Computed properties of Ti8PbSi3N4 (R-3m)

This crystal was built from Ti2GeN (R-3m) by replacing Ge by Pb, then replacing 75% of the Pb by Si in an ordered pattern.

How was it computed?
Structure relaxed by r2SCAN in our DFT code. Relaxed separately: the hybrid HSE06 (our DFT code) and PBEsol (our DFT code).

Computing times, on virtual CPUs of a shared AMD EPYC server
Method | k-points | One run
r2SCAN (our DFT code) | 6×6×6 | 66 s on 1 CPU
r2SCAN (VASP) | 6×6×6 | not given
PBEsol (our DFT code) | 6×6×6 | 38 s on 1 CPU
HSE06 (our DFT code) | 6×6×6 | 48 s on 8 CPUs
HISS (our DFT code) | 6×6×6 | 62 s on 8 CPUs
One run is the wall time to compute the 16-atom cell from scratch, at fixed geometry with those k-points, plus any analysis of its bands, orbitals and charges, which differs between methods.

A machine-learned potential finds that this structure, once disturbed, distorts and gains at least 9 meV per atom. HSE06 tends to make a metal's bands too wide and its moments too large, so a GGA is often nearer to measurement. The density of states is a broadened average over interpolated bands, and can be 20% or more from the value at the Fermi level itself.

Where are the atoms?
The crystal is trigonal (R-3m). Its primitive cell in extended XYZ format, in Å:
16
Lattice="-3.0304 -5.2488 0 -3.0304 5.2488 0 3.0304 1.7496 -6.6224" pbc="T T T"
N 1.515 0.875 -3.311
N 0 3.499 -3.311
N 0 -1.75 -3.311
N -1.515 0.875 -3.311
Ti -1.515 4.402 -2.196
Ti 0.024 1.735 -2.196
Ti -3.055 1.735 -2.196
Ti -1.515 -0.875 -2.125
Ti 0.024 0.014 -4.427
Ti -1.515 2.624 -4.497
Ti -1.515 -2.653 -4.427
Ti -3.055 0.014 -4.427
Si 0 0 0
Si -1.515 -2.624 0
Si -3.03 0 0
Pb -1.515 2.624 0

What does the calculation predict?
Property | Method and value
Formation energy (eV/atom) | r2SCAN gives −1.118, HSE06 gives −1.078, PBEsol gives −1.175
Volume per atom (Å³) | r2SCAN gives 13.17, HSE06 gives 12.96, PBEsol gives 12.90
Bulk modulus (GPa) | PBEsol gives 172
Density of states within 0.4 eV of E_F (states/eV per atom) | r2SCAN gives 0.69, HSE06 gives 0.52, PBEsol gives 0.69

It has no band gap in r2SCAN, and the states at the Fermi level are mainly Ti d. It has none in HSE06 or HISS either.

What is known of its stability?
At 0 K, PBEsol finds it unstable, with imaginary vibration at the zone centre (down to 115i cm⁻¹).